Relaxed structures: Ti2GaSi

Films of Ti2GaSi with (010) faces were cut to different thicknesses. Each has the bulk's composition, and bare surfaces. Indices refer to the conventional cell of the ordered crystal (Pmc21). The in-plane lattice was held at the bulk's, and all atoms relaxed.

The (010) surface of Ti2GaSi (Pmc21), 5.1 Å film, relaxed in PBE (GPAW):
8
Lattice="6.7254 0 0 0 3.6855 0 0 0 17.1936" pbc="T T F"
Ga 2.821 0 6.059
Ti 1.138 1.843 7.068
Si 3.796 1.843 7.672
Ti 5.696 0 8.292
Ti 2.333 0 8.901
Si 0.433 1.843 9.521
Ti 4.501 1.843 10.126
Ga 6.184 0 11.134

The (010) surface of Ti2GaSi (Pmc21), 10.2 Å film, relaxed in PBE (GPAW):
16
Lattice="6.7254 0 0 0 3.6855 0 0 0 22.3068" pbc="T T F"
Ga 3.018 0 6.206
Ti 1.163 1.843 6.898
Si 3.687 1.843 7.872
Ti 5.588 0 8.091
Ti 2.18 0 9.045
Si 0.31 1.843 9.239
Ti 4.541 1.843 10.353
Ga 6.415 0 10.784
Ga 3.052 0 11.523
Ti 1.178 1.843 11.953
Si 3.673 1.843 13.068
Ti 5.543 0 13.262
Ti 2.225 0 14.215
Si 0.325 1.843 14.435
Ti 4.526 1.843 15.409
Ga 6.381 0 16.101

The (010) surface of Ti2GaSi (Pmc21), 15.3 Å film, relaxed in PBE (GPAW):
24
Lattice="6.7254 0 0 0 3.6855 0 0 0 27.4201" pbc="T T F"
Ga 3.052 0 6.219
Ti 1.178 1.843 6.875
Si 3.682 1.843 7.9
Ti 5.58 0 8.064
Ti 2.174 0 9.055
Si 0.306 1.843 9.205
Ti 4.543 1.843 10.38
Ga 6.417 0 10.742
Ga 3.057 0 11.545
Ti 1.188 1.843 11.885
Si 3.654 1.843 13.114
Ti 5.521 0 13.182
Ti 2.159 0 14.238
Si 0.291 1.843 14.306
Ti 4.551 1.843 15.535
Ga 6.419 0 15.875
Ga 3.055 0 16.678
Ti 1.18 1.843 17.04
Si 3.669 1.843 18.215
Ti 5.537 0 18.365
Ti 2.217 0 19.357
Si 0.32 1.843 19.52
Ti 4.541 1.843 20.545
Ga 6.415 0 21.201
